Ca3Cd2Al (P4/mmm)

Ca3Cd2Al was modelled from Ca3Mg2Al (P4/mmm) by replacing Mg by Cd.

Structure relaxed by r2SCAN in our DFT code. Relaxed separately: PBEsol (our DFT code).

Computing times, on virtual CPUs of a shared AMD EPYC server
Method | k-points | One run
r2SCAN (our DFT code) | 11×11×3 | 42 s on 1 CPU
PBEsol (our DFT code) | 11×11×3 | 25 s on 1 CPU
SCAN (VASP) | 11×11×3 | not given
HSE06 (our DFT code) | 9×9×3 | 44 s on 4 CPUs
One run is the wall time to compute the 6-atom cell from scratch, at fixed geometry with those k-points, plus any analysis of its bands, orbitals and charges, which differs between methods.

The plasma energy is the unscreened one, from the bands' slopes on the Fermi surface, which was sampled on a fine grid of its own, and not on the k-mesh. It is not the plasmon's energy, which is shifted by transitions between bands. Among metals that have been measured, Drude fits to optical data mostly come within 10% of such values for simple and noble metals. They are up to about 40% lower for transition metals and their compounds, and lower still for strongly correlated ones. The mean over directions is a root mean square. The product ρλ of resistivity and mean free path follows from the Fermi surface alone, which was sampled on a fine grid of its own, and not on the k-mesh. It assumes one mean free path λ for all electrons, and gives neither ρ nor λ by itself. The smaller it is, the less resistivity a thin film's or wire's surfaces add. As a guide to real films it is rough: among metals that have been measured, fits to resistivity against thickness match it for some, and are larger for most, at times tenfold. The mean over directions is a harmonic one.

data_Ca3Cd2Al
_symmetry_space_group_name_H-M 'P4/mmm'
_symmetry_Int_Tables_number 123
_cell_length_a 3.761
_cell_length_b 3.761
_cell_length_c 11.467
_cell_angle_alpha 90
_cell_angle_beta 90
_cell_angle_gamma 90
loop_
_atom_site_label
_atom_site_fract_x
_atom_site_fract_y
_atom_site_fract_z
Cd1 0.5 0.5 0.1719
Al1 0.5 0.5 0.5
Ca1 0 0 0
Ca2 0 0 0.337

Property | r2SCAN | PBEsol
Formation energy (eV/atom) | −0.320 | −0.305
Volume per atom (Å³) | 27.03 | 26.07
Drude plasma energy (mean over directions), in eV | 5.52 | 5.33
Resistivity times mean free path, ρλ (mean over directions), in 10⁻¹⁶ Ω m² | 13.3 | 13.1

It has no band gap in r2SCAN. It has none in HSE06 either.

At 0 K, PBEsol finds an imaginary vibration in a supercell of 192 atoms, which may only come from too few k-points.